Cu3PSe4 (I-42m)

The starting structure is a calculated one from the Open Quantum Materials Database.

How was it computed?
We optimised the atoms and lattice with plane-wave PBEsol in VASP, keeping the symmetry. For comparison we relaxed it with the hybrid HSE06 (VASP) and the machine-learned potential PET-OMAD-S.

Computing times, on virtual CPUs of a shared Intel Xeon server
Method | k-points | One run
PBEsol (VASP) | 7×7×7 | 3.9 min on 1 CPU
r2SCAN (VASP) | 7×7×7 | 4.1 min on 6 CPUs
TPSSh (VASP) | 3×3×3 | 2.9 min on 16 CPUs
HSE06 (VASP) | 3×3×3 | 2.1 min on 16 CPUs
PET-OMAD-S | n/a | under 1 s on 1 CPU
One run is the wall time to compute the 8-atom cell from scratch, at fixed geometry with those k-points, plus any analysis of its bands, orbitals and charges, which differs between methods. Semilocal runs correct the energies, forces and stresses of TPSSh (VASP) and HSE06 (VASP) for a coarse k-mesh, and a single run's time leaves them out.

The formation energy's elemental references include orthorhombic P. The HSE06 k-mesh is coarse, which can put its gap about 0.1 eV off.

Where are the atoms?
The crystal is tetragonal (I-42m). Its primitive cell in JSON:
{"lattice_angstrom": [[-2.7324, 2.7324, 5.3839], [2.7324, -2.7324, 5.3839], [2.7324, 2.7324, -5.3839]], "species": ["P", "Cu", "Cu", "Cu", "Se", "Se", "Se", "Se"], "fractional": [[0.5, 0.5, 0.0], [0.0, 0.0, 0.0], [0.25, 0.75, 0.5], [0.75, 0.25, 0.5], [0.1338, 0.6174, 0.0], [0.3826, 0.3826, 0.5165], [0.6174, 0.1338, 0.0], [0.8662, 0.8662, 0.4835]]}

What is known of its stability?
At 0 K, PBEsol finds no imaginary vibration at the zone centre.

What does the calculation predict?
Property | Method and value
Band gap (eV) | PBEsol gives 0.00, HSE06 gives 1.30
Formation energy (eV/atom) | PBEsol gives −0.139, HSE06 gives −0.275, PET-OMAD-S gives −0.151
Volume per atom (Å³) | PBEsol gives 20.10, HSE06 gives 20.80, PET-OMAD-S gives 19.97
Bulk modulus (GPa) | PBEsol gives 76, PET-OMAD-S gives 74

It has no band gap in PBEsol. Local-orbital vdW-DF in the program SIESTA disagrees on the volume per atom, giving 23.45 Å³.

What has been measured?
A sample of this composition has been made, with a cell that fits Pmn21 (quoted by Shen et al., 2024).